Relaxed structures: Y4Pd2Ag

Films of Y4Pd2Ag with (10-11) faces were cut to different thicknesses. Each has the bulk's composition, and bare surfaces. Indices refer to the conventional cell of the ordered crystal (R-3m). The in-plane lattice was held at the bulk's, and all atoms relaxed.

The (10-11) surface of Y4Pd2Ag (R-3m), 4.2 Å film, relaxed in r2SCAN:
7
Lattice="4.9737 0 0 -2.4868 8.1675 0 0 0 16.1772" pbc="T T F"
Y 0 0.726 6.415
Y 2.487 3.924 7.187
Pd 0 2.964 8.022
Ag 2.487 0.758 8.089
Pd 2.487 6.719 8.155
Y 0 5.759 8.99
Y 0 0.789 9.762

The (10-11) surface of Y4Pd2Ag (R-3m), 4.2 Å film, relaxed in PBEsol:
7
Lattice="4.9201 0 0 -2.4601 8.0801 0 0 0 16.1772" pbc="T T F"
Y 0 0.745 6.422
Y 2.46 3.89 7.182
Pd 0 2.929 8.049
Ag 2.46 0.749 8.089
Pd 2.46 6.65 8.128
Y 0 5.689 8.995
Y 0 0.754 9.755

The (10-11) surface of Y4Pd2Ag (R-3m), 8.4 Å film, relaxed in r2SCAN:
14
Lattice="4.9737 0 0 -2.4868 8.1675 0 0 0 20.3725" pbc="T T F"
Y 2.487 2.206 6.733
Y 2.487 7.253 6.831
Pd 0 1.6 8.072
Y 0 4.478 8.415
Ag 0 7.805 8.456
Pd 2.487 5.349 8.805
Y 2.487 2.484 10.058
Y 2.487 7.956 10.314
Pd 2.487 5.091 11.568
Ag 0 2.635 11.916
Y 0 5.962 11.957
Pd 2.487 0.673 12.3
Y 2.487 3.187 13.541
Y 0 0.067 13.639

The (10-11) surface of Y4Pd2Ag (R-3m), 8.4 Å film, relaxed in PBEsol:
14
Lattice="4.9201 0 0 -2.4601 8.0801 0 0 0 20.3725" pbc="T T F"
Y 2.46 2.179 6.768
Y 2.46 7.185 6.854
Pd 0 1.578 8.112
Y 0 4.423 8.443
Ag 0 7.708 8.491
Pd 2.46 5.339 8.829
Y 2.46 2.461 10.046
Y 2.46 7.867 10.327
Pd 2.46 4.989 11.544
Ag 0 2.62 11.882
Y 0 5.905 11.929
Pd 2.46 0.67 12.261
Y 2.46 3.144 13.519
Y 0 0.069 13.605

The (10-11) surface of Y4Pd2Ag (R-3m), 12.6 Å film, relaxed in r2SCAN:
21
Lattice="4.9737 0 0 -2.4868 8.1675 0 0 0 24.5678" pbc="T T F"
Y 0 1.124 6.479
Y 2.487 3.681 7.427
Pd 2.487 6.581 7.376
Ag 2.487 0.77 8.045
Y 0 5.871 8.49
Pd 0 2.843 8.843
Y 2.487 8.027 9.739
Y 2.487 2.313 10.623
Pd 0 7.439 11.297
Y 0 4.553 11.654
Ag 0 1.515 12.284
Y 2.487 6.645 12.914
Pd 2.487 3.759 13.27
Y 2.487 0.717 13.945
Y 0 3.171 14.828
Pd 0 0.187 15.724
Y 2.487 5.327 16.078
Ag 2.487 2.26 16.522
Y 0 7.517 17.141
Pd 0 4.617 17.192
Y 0 1.906 18.089

The (10-11) surface of Y4Pd2Ag (R-3m), 12.6 Å film, relaxed in PBEsol:
21
Lattice="4.9201 0 0 -2.4601 8.0801 0 0 0 24.5678" pbc="T T F"
Y 0 1.077 6.522
Y 2.46 3.623 7.439
Pd 2.46 6.492 7.442
Ag 2.46 0.737 8.098
Y 0 5.771 8.567
Pd 0 2.773 8.856
Y 2.46 7.947 9.76
Y 2.46 2.309 10.63
Pd 0 7.364 11.295
Y 0 4.503 11.701
Ag 0 1.499 12.284
Y 2.46 6.575 12.867
Pd 2.46 3.714 13.273
Y 2.46 0.689 13.938
Y 0 3.131 14.808
Pd 0 0.225 15.711
Y 2.46 5.307 16.001
Ag 2.46 2.261 16.47
Pd 0 4.586 17.126
Y 0 7.455 17.129
Y 0 1.921 18.045
